Crystal record: AuAgMg2 (P4/mmm)

This crystal was derived from AuAgCd2 (Pmm2; itself made from AuCd by substitution) by replacing Cd by Mg.

Method
PBEsol: plane-wave DFT, gave the structure
MACE-MPA-0: machine-learned potential, relaxed for itself

Computing times, on virtual CPUs of a shared Intel Xeon (Granite Rapids) server
Method | k-points | One run
PBEsol | 12×8×8 | 1.8 min on 1 CPU
MACE-MPA-0 | n/a | under 1 s on 1 CPU
One run is the wall time to compute the 4-atom cell from scratch, at fixed geometry with those k-points, plus any analysis of its bands, orbitals and charges, which differs between methods.

The density of states is a broadened average over interpolated bands, and can be 20% or more from the value at the Fermi level itself. The Fermi velocity is from interpolated bands, which at times puts it 10 to 20% too low.

Structure
The crystal is tetragonal (P4/mmm). Its primitive cell in POSCAR format:
AuAgMg2
1.0
3.3412 0 0
0 4.5675 0
0 0 4.5675
Ag Mg Au
1 2 1
Direct
0.5 0.5 0.25
0 0.5 0.75
0 0 0.25
0.5 0 0.75

Stability
At 0 K, MACE-MPA-0 finds no imaginary vibration in a supercell of 64 atoms.

Properties
Property | PBEsol | MACE-MPA-0
Formation energy (eV/atom) | −0.431 | −0.436
Volume per atom (Å³) | 17.43 | 18.17
Bulk modulus (GPa) | n/a | 66
Density of states at E_F (states/eV per atom) | 0.27 | n/a
Mean Fermi velocity (10⁵ m/s) | 12.2 | n/a

It has no band gap in PBEsol.